Relaxed structures: CdS

In CdS, every Cd atom was replaced by Zn, Hg or Pb. Each began in the structure of CdS, and the atoms and the lattice relaxed within its symmetry.

PbS (P63/mmc), unstable to distortion according to a learned potential, relaxed in r2SCAN (VASP):
{"group": "P6_3/mmc", "cell": {"a": 4.998, "c": 5.996}, "sites": [["Pb", "2d", "1/3", "2/3", 0.75], ["S", "2c", "1/3", "2/3", 0.25]]}

PbS (P63/mmc), unstable to distortion according to a learned potential, relaxed in PBE (CP2K):
{"group": "P6_3/mmc", "cell": {"a": 5.057, "c": 6.072}, "sites": [["Pb", "2d", "1/3", "2/3", 0.75], ["S", "2c", "1/3", "2/3", 0.25]]}

HgS (P63mc), held on the lattice of CdS, relaxed in r2SCAN (VASP):
{"group": "P6_3mc", "cell": {"a": 4.168, "c": 6.773}, "sites": [["Hg", "2b", "1/3", "2/3", 0.9998], ["S", "2b", "1/3", "2/3", 0.3772]]}

HgS (P63mc), held on the lattice of CdS, relaxed in PBE (CP2K):
{"group": "P6_3mc", "cell": {"a": 4.211, "c": 6.853}, "sites": [["Hg", "2b", "1/3", "2/3", 0], ["S", "2b", "1/3", "2/3", 0.377]]}
